Relaxed structures: V3Co

In V3Co, every Co atom was replaced by Ni or Au. Each began in the structure of V3Co, and the atoms and the lattice relaxed within its symmetry.

V3Au (Pm-3n), held on the lattice of V3Co, spin-polarized, relaxed in PBEsol (VASP):
{"group": "Pm-3n", "cell": {"a": 4.59}, "sites": [["Au", "2a", 0, 0, 0], ["V", "6c", 0, 0.5, 0.25]]}
